Crystal record: CdPtCl6 (R-3m)

This crystal was derived from PbPtF6 (R-3m) by replacing Pb by Cd, then replacing F by Cl.

PBE+D3(BJ): plane-wave DFT (VASP), gave the structure
HSE06@PBE: hybrid DFT (GPAW), at the PBE+D3(BJ) geometry
PET-MAD-S 1.6+D3(BJ): machine-learned potential, relaxed for itself

Computing times, on virtual CPUs of a shared server
Method | k-points | One run
PBE+D3(BJ) (VASP) | 4×4×4 | not given
HSE06@PBE (GPAW) | 2×2×2 | 55 s on 2 CPUs
PET-MAD-S 1.6+D3(BJ) | n/a | under 1 s on 1 CPU
One run is the wall time to compute the 8-atom cell from scratch, at fixed geometry with those k-points, plus any analysis of its bands, orbitals and charges, which differs between methods.

A machine-learned potential finds that this structure, once disturbed, distorts and gains at least 29 meV per atom. Spin-orbit coupling is left out of the properties listed below, though the crystal holds Pt.

data_CdPtCl6
_symmetry_space_group_name_H-M 'R-3m'
_symmetry_Int_Tables_number 166
_cell_length_a 11.029
_cell_length_b 11.029
_cell_length_c 6.646
_cell_angle_alpha 90
_cell_angle_beta 90
_cell_angle_gamma 120
loop_
_atom_site_label
_atom_site_fract_x
_atom_site_fract_y
_atom_site_fract_z
Cl1 0.0977 0.1954 0.2124
Pt1 0 0 0
Cd1 0 0 0.5

At 0 K, PET-MAD-S 1.6+D3(BJ) finds it unstable, with imaginary vibration at the zone centre (down to 45i cm⁻¹).

Property | Method and value
Band gap (eV) | PBE+D3(BJ) gives 1.67, HSE06@PBE gives 3.06
Formation energy (eV/atom) | PBE+D3(BJ) gives −0.726, PET-MAD-S 1.6+D3(BJ) gives −0.905
Volume per atom (Å³) | PBE+D3(BJ) gives 29.17, PET-MAD-S 1.6+D3(BJ) gives 29.90
Harmonic-mean hole mass (m_e) | PBE+D3(BJ) gives 2.53

In PBE+D3(BJ) the gap is indirect; the valence edge is mainly Cl p and Pt d; the conduction edge is mainly Pt d and Cl p.